Relaxed structures from a DFT study of Mn on Hf's site in HfO2 (Pca21)

They can include metastable forms and reference structures, such as a clean host or a free molecule. Learned potentials proposed many of the starting structures, and made any amorphous part.

A periodic cell (Hf31MnO64, charge +3, net moment 2 μB), relaxed in DD-RSH-CAM:
96
Lattice="10.4923 0 0 5.2462 -10.0601 0 5.2462 0 -10.1175" pbc="T T T"
Hf 15.89 -8.879 -10.09
Hf 13.304 -6.189 -10.076
Hf 10.683 -3.868 -10.084
Hf 15.887 -3.819 -10.109
Hf 8.042 -1.219 -10.111
Mn 10.962 -8.919 -9.854
O 19.932 -9.824 -8.97
O 9.298 -4.927 -8.857
O 6.718 -0.075 -8.86
O 14.57 -9.895 -8.846
O 11.95 -5.196 -8.812
O 17.18 -5.211 -8.834
O 14.554 -4.841 -8.833
O 11.927 -0.195 -8.844
O 5.994 -2.809 -8.354
O 11.145 -7.873 -8.338
O 16.533 -7.843 -8.33
O 8.62 -7.272 -8.335
O 13.86 -7.207 -8.301
O 11.221 -2.869 -8.316
O 8.598 -2.184 -8.341
O 13.846 -2.123 -8.313
Hf 7.705 -3.835 -7.566
Hf 12.995 -3.811 -7.557
Hf 5.094 -1.151 -7.597
Hf 10.324 -1.204 -7.579
Hf 18.147 -8.998 -7.54
Hf 13.019 -8.862 -7.517
Hf 15.58 -6.199 -7.543
Hf 10.411 -6.146 -7.535
O 9.087 -9.886 -6.353
O 14.347 -9.887 -6.324
O 6.471 -5.201 -6.313
O 11.726 -5.191 -6.307
O 9.101 -4.86 -6.338
O 14.327 -4.851 -6.299
O 6.472 -0.161 -6.343
O 11.708 -0.191 -6.304
O 7.152 -7.883 -5.823
O 12.389 -7.847 -5.8
O 9.773 -7.195 -5.799
O 15.015 -7.212 -5.77
O 7.148 -2.841 -5.808
O 12.369 -2.838 -5.764
O 4.515 -2.168 -5.808
O 9.758 -2.195 -5.819
Hf 10.644 -8.887 -5.063
Hf 10.631 -3.876 -5.116
Hf 5.423 -3.822 -5.062
Hf 15.903 -8.883 -5.041
Hf 8.041 -6.229 -5.038
Hf 13.289 -6.194 -5.011
Hf 8.032 -1.174 -5.05
Hf 13.288 -1.175 -5.04
O 9.248 -9.882 -3.797
O 14.476 -9.819 -3.825
O 6.671 -5.202 -3.782
O 11.923 -5.134 -3.775
O 9.312 -4.838 -3.793
O 14.57 -4.845 -3.783
O 6.625 -0.188 -3.807
O 11.861 -0.216 -3.732
O 5.971 -7.882 -3.275
O 11.185 -7.85 -3.304
O 5.961 -2.841 -3.266
O 11.217 -2.773 -3.251
O 3.265 -2.214 -3.28
O 8.637 -2.201 -3.296
O 8.544 -7.206 -3.225
O 13.849 -7.177 -3.202
Hf 12.888 -8.87 -2.559
Hf 5.147 -6.187 -2.602
Hf 7.656 -8.894 -2.47
Hf 10.296 -6.211 -2.521
Hf 13.039 -3.914 -2.481
Hf 7.71 -3.828 -2.514
Hf 5.052 -1.173 -2.523
Hf 10.216 -0.997 -2.447
O 14.114 -9.979 -1.372
O 8.999 -9.934 -1.259
O 11.688 -5.202 -1.255
O 3.848 -5.012 -1.263
O 9.068 -4.851 -1.255
O 6.342 -0.146 -1.259
O 6.434 -5.27 -1.228
O 1.07 -0.074 -1.155
O 1.906 -2.87 -0.754
O 4.489 -2.261 -0.775
O 9.755 -2.197 -0.766
O 12.44 -7.859 -0.742
O 9.75 -7.234 -0.745
O 7.137 -2.856 -0.74
O 7.109 -7.929 -0.574
O 4.621 -7.515 -0.597
Hf 13.169 -6.156 -0.021
Hf 8.027 -1.173 -0.013
